Monoclinic In2SiBi2 from first principles

This crystal was built from In2SnBi2 (C2/m) by replacing Sn by Si.

How was it computed?
Our DFT code relaxed the cell in PBEsol, with our DFT code's soft PAW datasets, plane waves to 420 eV, Gaussian smearing of 0.1 eV. A copy was also relaxed with the hybrid HSE06 (our DFT code) and the machine-learned potential PET-OMat-S.

Computing times, on virtual CPUs of a shared AMD EPYC server
Method | k-points | One run
PBEsol (our DFT code) | 6×6×3 | 48 s on 1 CPU
mBEEF (VASP) | 6×6×3 | not given
HSE06 (our DFT code) | 6×6×3 | 47 s on 6 CPUs
PET-OMat-S | n/a | under 1 s on 1 CPU
One run is the wall time to compute the 10-atom cell from scratch, at fixed geometry with those k-points, plus any analysis of its bands, orbitals and charges, which differs between methods.

An atom moved by 1.2 Å as the cell relaxed, so its bonds may not be those that it was built with. The cell's proportions changed by 42% as it relaxed. The relaxed crystal lies within 0.1 Å of the higher symmetry R-3m. In a test of crystals so near a higher symmetry, about one in twenty had stopped over 1 meV per atom short of its minimum. PBEsol: This metal's shear constants change too much with the k-mesh or smearing to give. HSE06 tends to make a metal's bands too wide and its moments too large, so a GGA is often nearer to measurement. The density of states is a broadened average over interpolated bands, and can be 20% or more from the value at the Fermi level itself.

Where are the atoms?
The crystal is monoclinic (C2/m). Its primitive cell in extended XYZ format, in Å:
10
Lattice="1.3185 -2.4676 4.0494 1.3185 2.4676 4.0494 -13.32 0 1.2619" pbc="T T T"
In -2.32 0 0.75
In -8.363 0 8.611
In -5.895 0 1.882
In -4.788 0 7.479
Si -9.011 0 2.852
Si -1.672 0 6.509
Bi -11.705 0 3.719
Bi 1.022 0 5.642
Bi -3.285 0 4.038
Bi -7.398 0 5.322

What does the calculation predict?
Property | PBEsol | HSE06 | PET-OMat-S
Formation energy (eV/atom) | 0.214 | 0.276 | 0.228
Volume per atom (Å³) | 27.44 | 28.24 | 29.43
Bulk modulus (GPa) | n/a | n/a | 38
Density of states at E_F (states/eV per atom) | 0.51 | 0.39 | n/a
Highest phonon at Γ (cm⁻¹) | 198 | n/a | 180

It has no band gap in PBEsol. It has none in HSE06 either. r2SCAN in our DFT code has no result, as its relaxation didn't settle in 14 steps.

What is known of its stability?
At 0 K, PET-OMat-S finds no imaginary vibration in a supercell of 40 atoms. In PBEsol it is unstable against its elements.